Relaxed structures: TiNbRu6

One point defect at a time was put into TiNbRu6: Ru-on-Nb antisite; Ru vacancy (next to 4 Nb and 8 Ru); Ti-on-Ru antisite (next to 8 Ru and 4 Ti). The perfect cell has 32 atoms. Its lattice was held, and the atoms relaxed.

TiNbRu6 (P4/mmm), relaxed in r2SCAN:
{"group": "P4/mmm", "cell": {"a": 3.853, "c": 7.681}, "sites": [["Nb", "1a", 0, 0, 0], ["Ru", "1c", 0.5, 0.5, 0], ["Ru", "1d", 0.5, 0.5, 0.5], ["Ru", "4i", 0, 0.5, 0.2534], ["Ti", "1b", 0, 0, 0.5]]}

A neutral Ru-on-Nb antisite in TiNbRu6 (P4/mmm), 32-atom cell, relaxed in r2SCAN:
{"group": "I4/mmm", "cell": {"a": 7.706, "c": 15.362}, "sites": [["Nb", "2b", 0, 0, 0.5], ["Nb", "4c", 0, 0.5, 0], ["Ru", "2a", 0, 0, 0], ["Ru", "8f", 0.25, 0.25, 0.25], ["Ru", "8h", 0.2451, 0.2451, 0], ["Ru", "16n", 0, 0.241, 0.1247], ["Ru", "16n", 0, 0.2519, 0.3745], ["Ti", "4d", 0, 0.5, 0.25], ["Ti", "4e", 0, 0, 0.2568]]}

A neutral Ru-on-Nb antisite in TiNbRu6 (P4/mmm), 32-atom cell, relaxed in PBEsol:
{"group": "I4/mmm", "cell": {"a": 7.665, "c": 15.284}, "sites": [["Nb", "2b", 0, 0, 0.5], ["Nb", "4c", 0, 0.5, 0], ["Ru", "2a", 0, 0, 0], ["Ru", "8f", 0.25, 0.25, 0.25], ["Ru", "8h", 0.2455, 0.2455, 0], ["Ru", "16n", 0, 0.242, 0.1247], ["Ru", "16n", 0, 0.2516, 0.3743], ["Ti", "4d", 0, 0.5, 0.25], ["Ti", "4e", 0, 0, 0.2558]]}

A neutral Ru vacancy (next to 4 Nb and 8 Ru) in TiNbRu6 (P4/mmm), 32-atom cell, relaxed in r2SCAN:
{"group": "I4/mmm", "cell": {"a": 7.706, "c": 15.362}, "sites": [["Nb", "8h", 0.2461, 0.2461, 0], ["Ru", "2b", 0, 0, 0.5], ["Ru", "4c", 0, 0.5, 0], ["Ru", "4d", 0, 0.5, 0.25], ["Ru", "4e", 0, 0, 0.2518], ["Ru", "16n", 0, 0.2467, 0.1281], ["Ru", "16n", 0, 0.2499, 0.3755], ["Ti", "8f", 0.25, 0.25, 0.25]]}

A neutral Ru vacancy (next to 4 Nb and 8 Ru) in TiNbRu6 (P4/mmm), 32-atom cell, relaxed in PBEsol:
{"group": "I4/mmm", "cell": {"a": 7.665, "c": 15.284}, "sites": [["Nb", "8h", 0.2453, 0.2453, 0.5], ["Ru", "2a", 0, 0, 0], ["Ru", "4c", 0, 0.5, 0], ["Ru", "4d", 0, 0.5, 0.25], ["Ru", "4e", 0, 0, 0.2483], ["Ru", "16n", 0, 0.2473, 0.3716], ["Ru", "16n", 0, 0.2496, 0.1244], ["Ti", "8f", 0.25, 0.25, 0.25]]}

A neutral Ti-on-Ru antisite (next to 8 Ru and 4 Ti) in TiNbRu6 (P4/mmm), 32-atom cell, relaxed in r2SCAN:
{"group": "I4/mmm", "cell": {"a": 7.706, "c": 15.362}, "sites": [["Nb", "8f", 0.25, 0.25, 0.25], ["Ru", "2a", 0, 0, 0], ["Ru", "4c", 0, 0.5, 0], ["Ru", "4d", 0, 0.5, 0.25], ["Ru", "4e", 0, 0, 0.2555], ["Ru", "16n", 0, 0.2485, 0.1264], ["Ru", "16n", 0, 0.2514, 0.3803], ["Ti", "2b", 0, 0, 0.5], ["Ti", "8h", 0.2326, 0.2326, 0]]}

A neutral Ti-on-Ru antisite (next to 8 Ru and 4 Ti) in TiNbRu6 (P4/mmm), 32-atom cell, relaxed in PBEsol:
{"group": "I4/mmm", "cell": {"a": 7.665, "c": 15.284}, "sites": [["Nb", "8f", 0.25, 0.25, 0.25], ["Ru", "2a", 0, 0, 0], ["Ru", "4c", 0, 0.5, 0], ["Ru", "4d", 0, 0.5, 0.25], ["Ru", "4e", 0, 0, 0.2546], ["Ru", "16n", 0, 0.2491, 0.1259], ["Ru", "16n", 0, 0.2508, 0.3796], ["Ti", "2b", 0, 0, 0.5], ["Ti", "8h", 0.2338, 0.2338, 0]]}
